Relaxed structures: Sc2ZnO4

In Sc2ZnO4, every Zn atom was replaced by Mg or Cd. Each began in the structure of Sc2ZnO4, and the atoms and the lattice relaxed within its symmetry.

Sc2ZnO4 (R3m), relaxed in r2SCAN+D3(BJ)-ATM (our DFT code):
{"group": "R3m", "cell": {"a": 3.365, "c": 25.993}, "sites": [["O", "3a", 0, 0, 0.1193], ["O", "3a", 0, 0, 0.2978], ["O", "3a", 0, 0, 0.7056], ["O", "3a", 0, 0, 0.8677], ["Sc", "3a", 0, 0, 0.0012], ["Sc", "3a", 0, 0, 0.7857], ["Zn", "3a", 0, 0, 0.2227]]}

Sc2ZnO4 (R3m), relaxed in TM (VASP):
{"group": "R3m", "cell": {"a": 3.392, "c": 26.131}, "sites": [["O", "3a", 0, 0, 0.1199], ["O", "3a", 0, 0, 0.2978], ["O", "3a", 0, 0, 0.7057], ["O", "3a", 0, 0, 0.8678], ["Sc", "3a", 0, 0, 0.001], ["Sc", "3a", 0, 0, 0.7858], ["Zn", "3a", 0, 0, 0.2221]]}

Sc2ZnO4 (R3m), relaxed in LDA (CP2K):
{"group": "R3m", "cell": {"a": 3.333, "c": 25.711}, "sites": [["O", "3a", 0, 0, 0.1326], ["O", "3a", 0, 0, 0.2945], ["O", "3a", 0, 0, 0.7016], ["O", "3a", 0, 0, 0.8818], ["Sc", "3a", 0, 0, 0.2145], ["Sc", "3a", 0, 0, 0.9982], ["Zn", "3a", 0, 0, 0.7769]]}

Sc2MgO4 (R3m), relaxed in r2SCAN (our DFT code):
{"group": "R3m", "cell": {"a": 3.387, "c": 25.659}, "sites": [["Mg", "3a", 0, 0, 0.7808], ["O", "3a", 0, 0, 0.131], ["O", "3a", 0, 0, 0.2942], ["O", "3a", 0, 0, 0.7034], ["O", "3a", 0, 0, 0.8756], ["Sc", "3a", 0, 0, 0.0011], ["Sc", "3a", 0, 0, 0.2139]]}

Sc2MgO4 (R3m), relaxed in TM (VASP):
{"group": "R3m", "cell": {"a": 3.405, "c": 25.628}, "sites": [["Mg", "3a", 0, 0, 0.2187], ["O", "3a", 0, 0, 0.1256], ["O", "3a", 0, 0, 0.2962], ["O", "3a", 0, 0, 0.7056], ["O", "3a", 0, 0, 0.8697], ["Sc", "3a", 0, 0, 0.7862], ["Sc", "3a", 0, 0, 0.998]]}

Sc2MgO4 (R3m), relaxed in LDA (CP2K):
{"group": "R3m", "cell": {"a": 3.351, "c": 25.427}, "sites": [["Mg", "3a", 0, 0, 0.7805], ["O", "3a", 0, 0, 0.1318], ["O", "3a", 0, 0, 0.2943], ["O", "3a", 0, 0, 0.7024], ["O", "3a", 0, 0, 0.8764], ["Sc", "3a", 0, 0, 0.0002], ["Sc", "3a", 0, 0, 0.2143]]}

Sc2CdO4 (R3m), relaxed in r2SCAN (our DFT code):
{"group": "R3m", "cell": {"a": 3.426, "c": 27.458}, "sites": [["Cd", "3a", 0, 0, 0.7739], ["O", "3a", 0, 0, 0.1412], ["O", "3a", 0, 0, 0.2935], ["O", "3a", 0, 0, 0.6956], ["O", "3a", 0, 0, 0.8872], ["Sc", "3a", 0, 0, 0.2166], ["Sc", "3a", 0, 0, 0.9921]]}

Sc2CdO4 (R3m), relaxed in PBEsol (our DFT code):
{"group": "R3m", "cell": {"a": 3.412, "c": 27.312}, "sites": [["Cd", "3a", 0, 0, 0.2265], ["O", "3a", 0, 0, 0.1122], ["O", "3a", 0, 0, 0.3047], ["O", "3a", 0, 0, 0.7064], ["O", "3a", 0, 0, 0.8587], ["Sc", "3a", 0, 0, 0.0081], ["Sc", "3a", 0, 0, 0.7832]]}

Sc2CdO4 (R3m), relaxed in r2SCAN+D3(BJ)-ATM (our DFT code):
{"group": "R3m", "cell": {"a": 3.419, "c": 27.391}, "sites": [["Cd", "3a", 0, 0, 0.2262], ["O", "3a", 0, 0, 0.1127], ["O", "3a", 0, 0, 0.3045], ["O", "3a", 0, 0, 0.7065], ["O", "3a", 0, 0, 0.8588], ["Sc", "3a", 0, 0, 0.0079], ["Sc", "3a", 0, 0, 0.7834]]}

Sc2CdO4 (R3m), relaxed in TM (VASP):
{"group": "R3m", "cell": {"a": 3.441, "c": 27.607}, "sites": [["Cd", "3a", 0, 0, 0.7734], ["O", "3a", 0, 0, 0.1416], ["O", "3a", 0, 0, 0.2935], ["O", "3a", 0, 0, 0.6951], ["O", "3a", 0, 0, 0.888], ["Sc", "3a", 0, 0, 0.2167], ["Sc", "3a", 0, 0, 0.9917]]}

Sc2CdO4 (R3m), relaxed in LDA (CP2K):
{"group": "R3m", "cell": {"a": 3.384, "c": 27.09}, "sites": [["Cd", "3a", 0, 0, 0.773], ["O", "3a", 0, 0, 0.1417], ["O", "3a", 0, 0, 0.2936], ["O", "3a", 0, 0, 0.6946], ["O", "3a", 0, 0, 0.8889], ["Sc", "3a", 0, 0, 0.217], ["Sc", "3a", 0, 0, 0.9912]]}

Sc2CdO4 (R3m), held on the lattice of Sc2ZnO4, relaxed in r2SCAN (our DFT code):
{"group": "R3m", "cell": {"a": 3.371, "c": 26.072}, "sites": [["Cd", "3a", 0, 0, 0.7738], ["O", "3a", 0, 0, 0.1402], ["O", "3a", 0, 0, 0.2942], ["O", "3a", 0, 0, 0.6947], ["O", "3a", 0, 0, 0.8889], ["Sc", "3a", 0, 0, 0.2169], ["Sc", "3a", 0, 0, 0.9914]]}

Sc2CdO4 (R3m), held on the lattice of Sc2ZnO4, relaxed in TM (VASP):
{"group": "R3m", "cell": {"a": 3.392, "c": 26.138}, "sites": [["Cd", "3a", 0, 0, 0.7733], ["O", "3a", 0, 0, 0.1404], ["O", "3a", 0, 0, 0.2944], ["O", "3a", 0, 0, 0.694], ["O", "3a", 0, 0, 0.8899], ["Sc", "3a", 0, 0, 0.217], ["Sc", "3a", 0, 0, 0.9909]]}

Sc2CdO4 (R3m), held on the lattice of Sc2ZnO4, relaxed in LDA (CP2K):
{"group": "R3m", "cell": {"a": 3.333, "c": 25.711}, "sites": [["Cd", "3a", 0, 0, 0.2271], ["O", "3a", 0, 0, 0.109], ["O", "3a", 0, 0, 0.3064], ["O", "3a", 0, 0, 0.7056], ["O", "3a", 0, 0, 0.8594], ["Sc", "3a", 0, 0, 0.0097], ["Sc", "3a", 0, 0, 0.7827]]}
